Relaxed structures: Cd2Sn3ZnO6

In Cd2Sn3ZnO6, every Cd atom was replaced by Cu or Ge. Each began in the structure of Cd2Sn3ZnO6, and the atoms and the lattice relaxed within its symmetry.

Cd2Sn3ZnO6 (P4mm), unstable to distortion according to a learned potential, relaxed in r2SCAN+rVV10:
{"group": "P4mm", "cell": {"a": 3.903, "c": 12.162}, "sites": [["Cd", "1a", 0, 0, 0.0819], ["Cd", "1a", 0, 0, 0.4483], ["O", "2c", 0, 0.5, 0.3606], ["O", "2c", 0, 0.5, 0.6209], ["O", "2c", 0, 0.5, 0.9973], ["Sn", "1a", 0, 0, 0.7232], ["Sn", "1b", 0.5, 0.5, 0.2788], ["Sn", "1b", 0.5, 0.5, 0.9178], ["Zn", "1b", 0.5, 0.5, 0.5925]]}

Cd2Sn3ZnO6 (P4mm), unstable to distortion according to a learned potential, relaxed in rVV10:
{"group": "P4mm", "cell": {"a": 4.002, "c": 12.509}, "sites": [["Cd", "1a", 0, 0, 0.0818], ["Cd", "1a", 0, 0, 0.4408], ["O", "2c", 0, 0.5, 0.0022], ["O", "2c", 0, 0.5, 0.3587], ["O", "2c", 0, 0.5, 0.6229], ["Sn", "1a", 0, 0, 0.7209], ["Sn", "1b", 0.5, 0.5, 0.2764], ["Sn", "1b", 0.5, 0.5, 0.9217], ["Zn", "1b", 0.5, 0.5, 0.5906]]}

Cu2Sn3ZnO6 (P4mm), unstable to distortion according to a learned potential, relaxed in rVV10:
{"group": "P4mm", "cell": {"a": 3.883, "c": 12.287}, "sites": [["Cu", "1a", 0, 0, 0.0554], ["Cu", "1a", 0, 0, 0.4], ["O", "2c", 0, 0.5, 0.0253], ["O", "2c", 0, 0.5, 0.3712], ["O", "2c", 0, 0.5, 0.6285], ["Sn", "1a", 0, 0, 0.7181], ["Sn", "1b", 0.5, 0.5, 0.2714], ["Sn", "1b", 0.5, 0.5, 0.9299], ["Zn", "1b", 0.5, 0.5, 0.575]]}

Ge2Sn3ZnO6 (P4mm), unstable to distortion according to a learned potential, relaxed in r2SCAN+rVV10:
{"group": "P4mm", "cell": {"a": 3.738, "c": 13.456}, "sites": [["Ge", "1a", 0, 0, 0.077], ["Ge", "1a", 0, 0, 0.4128], ["O", "2c", 0, 0.5, 0.0073], ["O", "2c", 0, 0.5, 0.3419], ["O", "2c", 0, 0.5, 0.6508], ["Sn", "1a", 0, 0, 0.7335], ["Sn", "1b", 0.5, 0.5, 0.2525], ["Sn", "1b", 0.5, 0.5, 0.9184], ["Zn", "1b", 0.5, 0.5, 0.6059]]}

Ge2Sn3ZnO6 (P4mm), unstable to distortion according to a learned potential, relaxed in rVV10:
{"group": "P4mm", "cell": {"a": 3.842, "c": 13.735}, "sites": [["Ge", "1a", 0, 0, 0.0781], ["Ge", "1a", 0, 0, 0.418], ["O", "2c", 0, 0.5, 0.0076], ["O", "2c", 0, 0.5, 0.3468], ["O", "2c", 0, 0.5, 0.6436], ["Sn", "1a", 0, 0, 0.727], ["Sn", "1b", 0.5, 0.5, 0.2593], ["Sn", "1b", 0.5, 0.5, 0.9206], ["Zn", "1b", 0.5, 0.5, 0.6009]]}

Cu2Sn3ZnO6 (P4mm), held on the lattice of Cd2Sn3ZnO6, relaxed in r2SCAN+rVV10:
{"group": "P4mm", "cell": {"a": 3.904, "c": 12.164}, "sites": [["Cu", "1a", 0, 0, 0.0415], ["Cu", "1a", 0, 0, 0.3981], ["O", "2c", 0, 0.5, 0.0164], ["O", "2c", 0, 0.5, 0.3752], ["O", "2c", 0, 0.5, 0.6321], ["Sn", "1a", 0, 0, 0.7178], ["Sn", "1b", 0.5, 0.5, 0.2813], ["Sn", "1b", 0.5, 0.5, 0.9282], ["Zn", "1b", 0.5, 0.5, 0.5854]]}

Cu2Sn3ZnO6 (P4mm), held on the lattice of Cd2Sn3ZnO6, relaxed in rVV10:
{"group": "P4mm", "cell": {"a": 4.002, "c": 12.511}, "sites": [["Cu", "1a", 0, 0, 0.0502], ["Cu", "1a", 0, 0, 0.3919], ["O", "2c", 0, 0.5, 0.0252], ["O", "2c", 0, 0.5, 0.3676], ["O", "2c", 0, 0.5, 0.6303], ["Sn", "1a", 0, 0, 0.7156], ["Sn", "1b", 0.5, 0.5, 0.2748], ["Sn", "1b", 0.5, 0.5, 0.9363], ["Zn", "1b", 0.5, 0.5, 0.585]]}
